Relaxed structures: ZnRh

In ZnRh, every Rh atom was replaced by Al, Ti, Co or Ir. Each began in the structure of ZnRh, and the atoms and the lattice relaxed within its symmetry.

ZnRh (Pm-3m), relaxed in r2SCAN (GPAW):
{"group": "Pm-3m", "cell": {"a": 3.0}, "sites": [["Rh", "1b", 0.5, 0.5, 0.5], ["Zn", "1a", 0, 0, 0]]}

ZnAl (Pm-3m), unstable to distortion according to a learned potential, relaxed in PBEsol (VASP):
{"group": "Pm-3m", "cell": {"a": 3.147}, "sites": [["Al", "1b", 0.5, 0.5, 0.5], ["Zn", "1a", 0, 0, 0]]}

ZnAl (Pm-3m), unstable to distortion according to a learned potential, relaxed in LDA (GPAW):
{"group": "Pm-3m", "cell": {"a": 3.109}, "sites": [["Al", "1b", 0.5, 0.5, 0.5], ["Zn", "1a", 0, 0, 0]]}

ZnAl (Pm-3m), unstable to distortion according to a learned potential, relaxed in r2SCAN (GPAW):
{"group": "Pm-3m", "cell": {"a": 3.142}, "sites": [["Al", "1b", 0.5, 0.5, 0.5], ["Zn", "1a", 0, 0, 0]]}

ZnTi (Pm-3m), relaxed in PBEsol (VASP):
{"group": "Pm-3m", "cell": {"a": 3.1}, "sites": [["Ti", "1b", 0.5, 0.5, 0.5], ["Zn", "1a", 0, 0, 0]]}

ZnTi (Pm-3m), relaxed in LDA (GPAW):
{"group": "Pm-3m", "cell": {"a": 3.061}, "sites": [["Ti", "1b", 0.5, 0.5, 0.5], ["Zn", "1a", 0, 0, 0]]}

ZnCo (Pm-3m), spin-polarized, relaxed in LDA (GPAW):
{"group": "Pm-3m", "cell": {"a": 2.797}, "sites": [["Co", "1b", 0.5, 0.5, 0.5], ["Zn", "1a", 0, 0, 0]]}

ZnCo (Pm-3m), spin-polarized, relaxed in r2SCAN (GPAW):
{"group": "Pm-3m", "cell": {"a": 2.864}, "sites": [["Co", "1b", 0.5, 0.5, 0.5], ["Zn", "1a", 0, 0, 0]]}

ZnIr (Pm-3m), relaxed in PBEsol (VASP):
{"group": "Pm-3m", "cell": {"a": 2.995}, "sites": [["Ir", "1b", 0.5, 0.5, 0.5], ["Zn", "1a", 0, 0, 0]]}

ZnIr (Pm-3m), relaxed in LDA (GPAW):
{"group": "Pm-3m", "cell": {"a": 2.963}, "sites": [["Ir", "1b", 0.5, 0.5, 0.5], ["Zn", "1a", 0, 0, 0]]}

ZnIr (Pm-3m), relaxed in r2SCAN (GPAW):
{"group": "Pm-3m", "cell": {"a": 3.006}, "sites": [["Ir", "1b", 0.5, 0.5, 0.5], ["Zn", "1a", 0, 0, 0]]}

ZnAl (Pm-3m), held on the lattice of ZnRh, relaxed in PBEsol (VASP):
{"group": "Pm-3m", "cell": {"a": 2.975}, "sites": [["Al", "1b", 0.5, 0.5, 0.5], ["Zn", "1a", 0, 0, 0]]}

ZnAl (Pm-3m), held on the lattice of ZnRh, relaxed in LDA (GPAW):
{"group": "Pm-3m", "cell": {"a": 2.948}, "sites": [["Al", "1b", 0.5, 0.5, 0.5], ["Zn", "1a", 0, 0, 0]]}

ZnAl (Pm-3m), held on the lattice of ZnRh, relaxed in r2SCAN (GPAW):
{"group": "Pm-3m", "cell": {"a": 2.999}, "sites": [["Al", "1b", 0.5, 0.5, 0.5], ["Zn", "1a", 0, 0, 0]]}
